Crystal record: Bi6In2N (Fm-3m)

Bi6In2N was built from Sc6In2N (Fm-3m) by replacing Sc by La, then replacing La by Bi.

Structure relaxed by PBEsol in the program VASP. Also run on that structure: the hybrid HSE06 (VASP). Relaxed separately: the machine-learned potential MACE-MPA-0 and r2SCAN (VASP).

Computing times, on virtual CPUs of a shared AMD EPYC server
Method | k-points | One run
PBEsol (VASP) | 6×6×6 | 34 s on 8 CPUs
v2-sregTM (VASP) | 6×6×6 | 2.3 min on 2 CPUs
r2SCAN (VASP) | 6×6×6 | 52 s on 16 CPUs
HSE06 (VASP) | 6×6×6 | 24 min on 16 CPUs
MACE-MPA-0 | n/a | under 1 s on 1 CPU
One run is the wall time to compute the 9-atom cell from scratch, at fixed geometry with those k-points, plus any analysis of its bands, orbitals and charges, which differs between methods. HSE06 (VASP) takes its exact exchange from every second k-point along each axis.

A machine-learned potential finds that this structure, once disturbed, distorts and gains at least 83 meV per atom. HSE06 tends to make a metal's bands too wide and its moments too large, so a GGA is often nearer to measurement. The density of states is a broadened average over interpolated bands, and can be 20% or more from the value at the Fermi level itself.

Formation energy (eV/atom): PBEsol gives 0.312, MACE-MPA-0 gives 0.318, r2SCAN gives 0.451
Volume per atom (Å³): PBEsol gives 26.39, MACE-MPA-0 gives 28.36, r2SCAN gives 27.31
Bulk modulus (GPa): MACE-MPA-0 gives 57
Density of states at E_F (states/eV per atom): PBEsol gives 0.59, HSE06 gives 0.45, r2SCAN gives 0.57
Highest phonon at Γ (cm⁻¹): MACE-MPA-0 gives 99, r2SCAN gives 103

It has no band gap in PBEsol, and the states at the Fermi level are mainly Bi p. It has none in HSE06 either. With 8×8×8 k-points in place of 6×6×6, PBEsol gives a density of states at E_F of 0.71 states/eV per atom.

At 0 K, local-orbital PBEsol in the program SIESTA finds it unstable against strain. In PBEsol it is unstable against its elements.

data_Bi6In2N
_symmetry_space_group_name_H-M 'Fm-3m'
_symmetry_Int_Tables_number 225
_cell_length_a 9.831
_cell_length_b 9.831
_cell_length_c 9.831
_cell_angle_alpha 90
_cell_angle_beta 90
_cell_angle_gamma 90
loop_
_atom_site_label
_atom_site_fract_x
_atom_site_fract_y
_atom_site_fract_z
N1 0 0 0
Bi1 0 0 0.254
In1 0.25 0.25 0.25